Relaxed structures: LaLiOS

The amount of Hf in LaLiOS was varied, by putting it in place of one La atom in cells of 32 and 16 atoms. In each cell the atoms and the lattice relaxed.

Hf substituting for La in LaLiOS (P4/nmm), 12.5% Hf, spin-polarized, relaxed in PBE (VASP):
{"group": "I4mm", "cell": {"a": 8.0, "c": 17.384}, "sites": [["Hf", "2a", 0, 0, 0.7025], ["La", "2a", 0, 0, 0.1744], ["La", "4b", 0, 0.5, 0.1737], ["La", "8c", 0.2477, 0.2477, 0.322], ["Li", "8d", 0, 0.2411, 0.5071], ["Li", "8d", 0, 0.2469, 0.9979], ["O", "8d", 0, 0.2397, 0.7451], ["O", "8d", 0, 0.2541, 0.2497], ["S", "2a", 0, 0, 0.4173], ["S", "2a", 0, 0, 0.9132], ["S", "4b", 0, 0.5, 0.4183], ["S", "8c", 0.2412, 0.2412, 0.0802]]}

Hf substituting for La in LaLiOS (P4/nmm), 25% Hf, spin-polarized, relaxed in PBE (VASP):
{"group": "I4mm", "cell": {"a": 5.591, "c": 17.155}, "sites": [["Hf", "2a", 0, 0, 0.6945], ["La", "2a", 0, 0, 0.1691], ["La", "4b", 0, 0.5, 0.3232], ["Li", "8c", 0.2402, 0.2402, 0.505], ["O", "8c", 0.2395, 0.2395, 0.7435], ["S", "2a", 0, 0, 0.4103], ["S", "2a", 0, 0, 0.9195], ["S", "4b", 0, 0.5, 0.0832]]}
